Relaxed structures: TaGa3

Biaxial strain was applied to TaGa3 in the (001) plane. Positive strain is tensile. The atoms and the rest of the lattice relaxed, so that the only stress is the imposed one.

TaGa3 (I4/mmm), -1% biaxial strain in the (001) plane, relaxed in PBEsol (GPAW):
{"group": "I4/mmm", "cell": {"a": 3.754, "c": 8.701}, "sites": [["Ga", "2b", 0, 0, 0.5], ["Ga", "4d", 0, 0.5, 0.25], ["Ta", "2a", 0, 0, 0]]}

TaGa3 (I4/mmm), +1% biaxial strain in the (001) plane, relaxed in PBEsol (GPAW):
{"group": "I4/mmm", "cell": {"a": 3.83, "c": 8.613}, "sites": [["Ga", "2b", 0, 0, 0.5], ["Ga", "4d", 0, 0.5, 0.25], ["Ta", "2a", 0, 0, 0]]}

TaGa3 (I4/mmm), +2% biaxial strain in the (001) plane, relaxed in PBEsol (GPAW):
{"group": "I4/mmm", "cell": {"a": 3.868, "c": 8.567}, "sites": [["Ga", "2b", 0, 0, 0.5], ["Ga", "4d", 0, 0.5, 0.25], ["Ta", "2a", 0, 0, 0]]}

TaGa3 (I4/mmm), +2% biaxial strain in the (001) plane, other dimensions held, relaxed in PBEsol (GPAW):
{"group": "I4/mmm", "cell": {"a": 3.868, "c": 8.657}, "sites": [["Ga", "2b", 0, 0, 0.5], ["Ga", "4d", 0, 0.5, 0.25], ["Ta", "2a", 0, 0, 0]]}
